Relaxed structures from a DFT study of Zn on Cu's site in Cu2O (Pn-3m)

They can include metastable forms and reference structures, such as a clean host or a free molecule. Learned potentials proposed many of the starting structures, and made any amorphous part.

A periodic cell (Cu35O18Zn, charge +1), relaxed in HSE06:
54
Lattice="0 -4.2466 -8.4931 -8.4931 0 4.2466 -4.2466 8.4931 0" pbc="T T T"
O -3.197 1.077 -7.447
Cu -4.244 -2.12 -6.392
Cu -2.134 0.028 -6.367
Cu -4.25 2.147 -6.399
Cu -6.377 4.256 -6.403
O -5.296 3.226 -5.353
O -5.299 -1.054 -5.329
O -1.073 -1.033 -5.303
O -9.57 3.207 -5.295
Cu -4.258 0.015 -4.258
Cu -6.351 2.16 -4.276
Cu -6.351 -2.1 -4.244
Cu -2.124 -2.104 -4.242
Cu -8.475 0.022 -4.223
Cu -10.63 2.143 -4.246
Cu -2.135 2.13 -4.246
Cu -8.493 4.262 -4.236
Cu -4.241 4.262 -4.249
O -7.445 -3.173 -3.189
O -7.403 1.104 -3.197
O -3.209 1.08 -3.188
O -7.421 5.321 -3.182
Cu -8.469 -2.078 -2.091
Cu -4.263 -2.13 -2.13
Cu -6.374 0.013 -2.136
Cu -2.169 -0.018 -2.15
Cu -8.478 2.136 -2.123
Cu -4.274 2.132 -2.124
Cu -10.615 4.248 -2.118
Cu -6.374 4.25 -2.116
Cu -4.249 6.361 -2.112
O -5.348 -1.086 -1.078
O -9.56 3.176 -1.063
O -5.33 7.44 -1.052
O -5.33 3.179 -1.048
Cu -8.509 0.015 0.02
Cu -4.282 -0.02 -0.027
Zn -0.161 0.133 0.023
Cu -6.392 2.123 0.023
Cu -2.126 2.105 0.01
Cu -8.513 4.24 0.008
Cu -4.268 4.253 -0.003
Cu -10.633 6.348 0.006
Cu -6.411 6.346 -0.006
O -3.204 1.042 1.031
O -7.455 1.068 1.102
O -11.673 5.291 1.091
O -7.466 5.304 1.08
Cu -6.382 4.251 2.124
Cu -8.523 6.374 2.137
Cu -6.391 0.013 2.151
Cu -8.504 2.128 2.16
Cu -10.613 4.225 2.153
O -9.548 3.176 3.237

A periodic cell (Cu35O18Zn, net moment 1 μB), relaxed in HSE06:
54
Lattice="0 -4.2466 -8.4931 -8.4931 0 4.2466 -4.2466 8.4931 0" pbc="T T T"
O -3.166 1.048 -7.4
Cu -2.077 -0.009 -6.357
Cu -4.264 2.097 -6.362
Cu -6.46 4.304 -6.403
Cu -4.391 -2.037 -6.318
O -5.372 3.197 -5.387
O -0.974 -1.076 -5.34
O -5.391 -0.937 -5.254
O -9.583 3.198 -5.316
Cu -2.049 -2.125 -4.276
Cu -6.38 2.149 -4.265
Cu -4.277 4.218 -4.321
Cu -8.499 4.255 -4.262
Cu -6.346 -2.12 -4.22
Cu -4.263 0.046 -4.192
Cu -8.51 0.07 -4.228
Cu -10.594 2.097 -4.236
Cu -2.134 2.075 -4.195
O -7.35 -3.293 -3.228
O -7.391 1.076 -3.168
O -7.369 5.292 -3.237
O -3.163 1.022 -3.096
Cu -8.43 6.346 -2.169
Cu -4.167 6.33 -2.173
Cu -8.374 -2.16 -2.131
Cu -2.059 -0.098 -2.12
Cu -6.334 -0.019 -2.139
Cu -8.477 2.091 -2.092
Cu -4.25 2.098 -2.07
Cu -10.558 4.157 -2.147
Cu -6.336 4.231 -2.143
O -5.259 -1.098 -1.111
O -5.17 7.362 -1.057
O -9.554 3.115 -1.017
O -5.322 3.175 -1.03
Cu -10.585 6.335 -0.075
Cu -6.323 6.332 -0.051
Cu -8.491 0.015 0.024
Cu -4.339 0.025 0.017
Cu -6.417 2.147 0.044
Cu -8.513 4.236 -0.002
Cu -4.249 4.246 0.026
Zn -0.476 0.381 0.09
Cu -2.231 2.193 0.054
O -11.67 5.272 0.951
O -7.469 5.357 1.01
O -7.5 1.115 1.124
O -3.37 1.141 1.112
Cu -6.386 0.034 2.118
Cu -10.645 4.283 2.1
Cu -6.435 4.332 2.128
Cu -8.524 6.409 2.09
Cu -8.573 2.182 2.182
O -9.626 3.278 3.235

A periodic cell (Cu35O18Zn, charge -1), relaxed in HSE06:
54
Lattice="0 -4.2466 -8.4931 -8.4931 0 4.2466 -4.2466 8.4931 0" pbc="T T T"
O -3.172 1.054 -7.38
Cu -2.083 -0.022 -6.358
Cu -4.284 2.105 -6.359
Cu -6.481 4.325 -6.403
Cu -4.454 -1.999 -6.287
O -0.962 -1.079 -5.353
O -5.413 3.166 -5.366
O -9.596 3.196 -5.316
O -5.419 -0.876 -5.223
Cu -4.286 4.191 -4.355
Cu -2.038 -2.132 -4.295
Cu -8.491 4.251 -4.277
Cu -6.313 -2.118 -4.201
Cu -8.529 0.075 -4.237
Cu -4.259 0.071 -4.173
Cu -10.613 2.1 -4.234
Cu -6.408 2.133 -4.237
Cu -2.126 2.06 -4.17
O -7.351 5.283 -3.251
O -7.265 -3.317 -3.209
O -7.409 1.049 -3.152
O -3.159 1.023 -3.065
Cu -8.4 -2.192 -2.175
Cu -8.405 6.345 -2.185
Cu -4.154 6.273 -2.24
Cu -2.036 -0.096 -2.096
Cu -6.332 -0.025 -2.129
Cu -8.471 2.075 -2.075
Cu -10.486 4.145 -2.129
Cu -6.325 4.229 -2.146
Cu -4.238 2.103 -2.042
O -5.217 -1.081 -1.129
O -5.131 7.29 -1.113
O -9.527 3.087 -0.98
O -5.323 3.179 -1.018
Cu -10.558 6.343 -0.126
Cu -6.301 6.331 -0.065
Cu -8.494 0.013 0.021
Cu -4.355 0.049 0.034
Cu -8.493 4.233 0.009
Cu -4.236 4.238 0.038
Zn -0.491 0.36 0.112
Cu -6.419 2.148 0.052
Cu -2.228 2.191 0.077
O -11.649 5.257 0.859
O -7.47 5.386 0.999
O -7.516 1.121 1.123
O -3.458 1.176 1.156
Cu -6.405 0.036 2.123
Cu -10.647 4.315 2.057
Cu -6.458 4.358 2.13
Cu -8.529 6.432 2.077
Cu -8.594 2.193 2.191
O -9.652 3.335 3.207

A periodic cell (Cu35O18Zn, charge +1), relaxed in DD-RSH-CAM:
54
Lattice="0 -4.2466 -8.4931 -8.4931 0 4.2466 -4.2466 8.4931 0" pbc="T T T"
O -3.201 1.086 -7.452
Cu -4.233 -2.122 -6.396
Cu -2.139 0.035 -6.367
Cu -4.252 2.153 -6.405
Cu -6.368 4.254 -6.4
O -5.296 3.223 -5.352
O -5.295 -1.059 -5.337
O -1.082 -1.027 -5.296
O -9.574 3.21 -5.291
Cu -4.261 0.017 -4.267
Cu -6.356 2.155 -4.276
Cu -4.239 4.263 -4.251
Cu -6.349 -2.097 -4.242
Cu -2.13 -2.101 -4.238
Cu -8.48 0.012 -4.225
Cu -2.136 2.131 -4.248
Cu -10.638 2.152 -4.247
Cu -8.493 4.262 -4.233
O -7.448 -3.168 -3.184
O -7.41 1.097 -3.198
O -3.218 1.086 -3.196
O -7.425 5.322 -3.177
Cu -2.178 -0.014 -2.154
Cu -8.477 -2.071 -2.085
Cu -4.265 -2.127 -2.127
Cu -6.376 0.015 -2.134
Cu -8.477 2.132 -2.122
Cu -4.278 2.137 -2.128
Cu -10.61 4.255 -2.112
Cu -6.377 4.25 -2.115
Cu -4.256 6.359 -2.119
O -5.345 -1.079 -1.076
O -9.555 3.173 -1.062
O -5.336 7.442 -1.056
O -5.33 3.181 -1.049
Cu -8.511 0.018 0.025
Cu -4.272 -0.017 -0.025
Zn -0.13 0.104 0.022
Cu -6.388 2.123 0.025
Cu -2.117 2.099 0.008
Cu -8.513 4.237 0.013
Cu -4.267 4.256 -0.006
Cu -6.417 6.344 -0.006
Cu -10.629 6.353 0.006
O -3.186 1.039 1.033
O -7.449 1.065 1.107
O -11.669 5.294 1.086
O -7.47 5.303 1.087
Cu -10.612 4.222 2.148
Cu -6.382 4.248 2.123
Cu -8.528 6.373 2.141
Cu -6.393 0.013 2.158
Cu -8.501 2.12 2.161
O -9.548 3.164 3.231

A periodic cell (Cu35O18Zn, net moment 1 μB), relaxed in DD-RSH-CAM:
54
Lattice="0 -4.2466 -8.4931 -8.4931 0 4.2466 -4.2466 8.4931 0" pbc="T T T"
O -3.179 1.058 -7.399
Cu -2.092 0 -6.355
Cu -4.272 2.125 -6.382
Cu -6.457 4.303 -6.398
Cu -4.36 -2.032 -6.318
O -5.373 3.203 -5.379
O -1 -1.051 -5.313
O -5.385 -0.956 -5.263
O -9.581 3.193 -5.314
Cu -2.069 -2.123 -4.27
Cu -6.39 2.151 -4.264
Cu -8.477 4.241 -4.27
Cu -4.274 4.227 -4.319
Cu -6.348 -2.124 -4.222
Cu -8.514 0.048 -4.223
Cu -4.272 0.044 -4.201
Cu -10.616 2.11 -4.238
Cu -2.134 2.087 -4.201
O -7.346 -3.278 -3.208
O -7.403 1.073 -3.174
O -7.386 5.301 -3.224
O -3.177 1.035 -3.115
Cu -4.171 6.316 -2.184
Cu -8.445 6.354 -2.16
Cu -8.386 -2.137 -2.106
Cu -2.077 -0.097 -2.135
Cu -6.344 -0.003 -2.129
Cu -8.471 2.099 -2.098
Cu -4.251 2.114 -2.091
Cu -10.556 4.169 -2.133
Cu -6.344 4.231 -2.149
O -5.266 -1.081 -1.107
O -5.186 7.34 -1.081
O -9.545 3.116 -1.025
O -5.317 3.18 -1.043
Cu -10.583 6.352 -0.066
Cu -8.476 0.02 0.026
Cu -4.316 0.029 0.013
Cu -6.406 2.142 0.029
Cu -2.195 2.161 0.048
Cu -8.516 4.238 0.002
Cu -4.235 4.242 0.013
Cu -6.334 6.323 -0.048
Zn -0.437 0.318 0.101
O -11.656 5.271 0.952
O -7.475 5.351 1.026
O -7.486 1.118 1.123
O -3.345 1.146 1.111
Cu -6.401 0.024 2.134
Cu -10.641 4.27 2.1
Cu -6.438 4.319 2.136
Cu -8.526 6.403 2.098
Cu -8.558 2.172 2.183
O -9.623 3.256 3.23

A periodic cell (Cu35O18Zn, charge -1), relaxed in DD-RSH-CAM:
54
Lattice="0 -4.2466 -8.4931 -8.4931 0 4.2466 -4.2466 8.4931 0" pbc="T T T"
O -3.175 1.048 -7.385
Cu -2.09 -0.017 -6.354
Cu -4.278 2.106 -6.362
Cu -6.485 4.306 -6.379
Cu -4.426 -2.013 -6.3
O -5.392 3.165 -5.35
O -0.979 -1.069 -5.335
O -9.585 3.189 -5.315
O -5.403 -0.899 -5.241
Cu -2.054 -2.127 -4.285
Cu -8.491 4.248 -4.271
Cu -4.276 4.197 -4.337
Cu -6.319 -2.118 -4.211
Cu -8.524 0.071 -4.238
Cu -4.265 0.066 -4.186
Cu -10.623 2.108 -4.235
Cu -6.399 2.129 -4.237
Cu -2.127 2.074 -4.183
O -7.288 -3.299 -3.204
O -7.412 1.054 -3.156
O -7.364 5.288 -3.24
O -3.171 1.036 -3.092
Cu -8.421 6.35 -2.177
Cu -4.162 6.29 -2.221
Cu -8.399 -2.173 -2.149
Cu -2.056 -0.087 -2.118
Cu -6.337 -0.019 -2.132
Cu -8.47 2.08 -2.081
Cu -4.241 2.109 -2.058
Cu -10.505 4.151 -2.131
Cu -6.332 4.234 -2.144
O -5.235 -1.079 -1.123
O -5.16 7.309 -1.106
O -9.527 3.096 -0.996
O -5.318 3.183 -1.029
Cu -10.567 6.345 -0.109
Cu -6.315 6.324 -0.057
Cu -8.493 0.02 0.021
Cu -4.347 0.042 0.03
Cu -6.409 2.147 0.041
Cu -8.496 4.233 0.003
Cu -4.242 4.242 0.033
Zn -0.437 0.322 0.104
Cu -2.232 2.2 0.067
O -11.652 5.266 0.89
O -7.474 5.368 1.009
O -7.501 1.118 1.113
O -3.429 1.158 1.148
Cu -6.405 0.03 2.132
Cu -10.638 4.306 2.064
Cu -6.449 4.345 2.129
Cu -8.526 6.419 2.084
Cu -8.576 2.195 2.172
O -9.634 3.321 3.202

A periodic cell (Cu35O18Zn, charge -1), relaxed in r2SCAN:
54
Lattice="0 -4.2466 -8.4931 -8.4931 0 4.2466 -4.2466 8.4931 0" pbc="T T T"
O -3.173 1.056 -7.39
Cu -2.092 -0.017 -6.356
Cu -4.282 2.095 -6.355
Cu -6.473 4.314 -6.392
Cu -4.427 -2.012 -6.31
O -0.972 -1.083 -5.356
O -5.399 3.176 -5.37
O -9.599 3.198 -5.314
O -5.409 -0.899 -5.236
Cu -2.044 -2.127 -4.283
Cu -8.493 4.247 -4.273
Cu -4.278 4.197 -4.337
Cu -6.321 -2.127 -4.206
Cu -8.525 0.065 -4.238
Cu -4.264 0.067 -4.177
Cu -10.603 2.093 -4.236
Cu -6.401 2.134 -4.241
Cu -2.127 2.072 -4.175
O -7.323 -3.312 -3.225
O -7.409 1.048 -3.154
O -7.356 5.279 -3.249
O -3.16 1.028 -3.071
Cu -8.402 -2.185 -2.162
Cu -8.411 6.345 -2.185
Cu -4.16 6.299 -2.21
Cu -2.046 -0.094 -2.111
Cu -6.334 -0.029 -2.129
Cu -8.469 2.078 -2.071
Cu -10.51 4.156 -2.149
Cu -6.323 4.231 -2.146
Cu -4.242 2.103 -2.047
O -5.216 -1.081 -1.123
O -5.145 7.338 -1.084
O -9.538 3.102 -0.994
O -5.32 3.179 -1.019
Cu -10.559 6.34 -0.115
Cu -6.305 6.329 -0.066
Cu -8.499 0.013 0.018
Cu -4.343 0.053 0.031
Cu -6.415 2.145 0.049
Cu -8.498 4.239 0.004
Cu -4.239 4.24 0.035
Zn -0.526 0.386 0.122
Cu -2.217 2.187 0.07
O -11.65 5.267 0.89
O -7.469 5.384 1.004
O -7.508 1.112 1.119
O -3.395 1.163 1.139
Cu -6.392 0.039 2.116
Cu -10.64 4.299 2.072
Cu -6.455 4.349 2.132
Cu -8.53 6.43 2.081
Cu -8.585 2.185 2.172
O -9.64 3.293 3.217
